HfMn2Cu3 (P4/mmm)

HfMn2Cu3 was built from HfTi2Zn3 (P4/mmm) by replacing Ti by Mn, then replacing Zn by Cu.

The geometry is from PBEsol (420 eV cutoff) under symmetry constraints. Values from the hybrid HSE06 and the machine-learned potential MACE-MPA-0 follow a separate relaxation.

Computing times, on virtual CPUs of a shared AMD EPYC server
Method | k-points | One run
PBEsol | 8×8×4 | 1.7 min on 1 CPU
r2SCAN | 8×8×4 | 80 s on 2 CPUs
HSE06 | 8×8×4 | 2.4 min on 16 CPUs
HSE03 | 8×8×4 | 3 min on 16 CPUs
MACE-MPA-0 | n/a | under 1 s on 1 CPU
PBEsol+DMFT (w2dynamics) | 14×14×4 | not given
One run is the wall time to compute the 12-atom cell from scratch, at fixed geometry with those k-points, plus any analysis of its bands, orbitals and charges, which differs between methods. DMFT's k-points and times are for primitive cells, which can have fewer atoms, and one run covers its bands and all the iterations of its loop.

The formation energy's elemental references include antiferromagnetic fcc Mn. HSE06 tends to make a metal's bands too wide and its moments too large, so a GGA is often nearer to measurement. The density of states is a broadened average over interpolated bands, and can be 20% or more from the value at the Fermi level itself. Bulk HfMn2Cu3 was computed with one antiparallel order, which can lower its symmetry. At its relaxed geometry under PBEsol, the parallel order ends about 45 meV per magnetic atom higher, and no other order was tried.

data_HfMn2Cu3
_symmetry_space_group_name_H-M 'P4/mmm'
_symmetry_Int_Tables_number 123
_cell_length_a 3.026
_cell_length_b 3.026
_cell_length_c 8.889
_cell_angle_alpha 90
_cell_angle_beta 90
_cell_angle_gamma 90
loop_
_atom_site_label
_atom_site_fract_x
_atom_site_fract_y
_atom_site_fract_z
Mn1 0 0 0.3535
Cu1 0.5 0.5 0.5
Cu2 0.5 0.5 0.2009
Hf1 0 0 0

Property | Method and value
Formation energy (eV/atom) | PBEsol gives 0.150, MACE-MPA-0 gives 0.078
Spin moment per atom (μB) | PBEsol gives 0.00, HSE06 gives 0.08
Volume per atom (Å³) | PBEsol gives 13.57, MACE-MPA-0 gives 14.61
Density of states within 0.4 eV of E_F (states/eV per atom) | PBEsol gives 0.95, HSE06 gives 0.46

It has no band gap in PBEsol, and the states at the Fermi level are mainly Mn d and Hf d. It has none in HSE06 or HSE03 either. Dynamical mean-field theory (PBEsol+DMFT in w2dynamics; U = 9.4 eV and J = 0.98 eV on Cu d; U = 6 eV and J = 0.76 eV on Mn d) describes the paramagnet at 600 K. Such results depend on U and J. The paramagnet is a bad metal, in which d electrons of Mn scatter too strongly to form quasiparticles, so it has no mass enhancement. It has unscreened d moments of up to 3.4 μB.

At 0 K, PBEsol finds it unstable, with imaginary vibration at the zone centre (down to 89i cm⁻¹). In PBEsol it is unstable against its elements.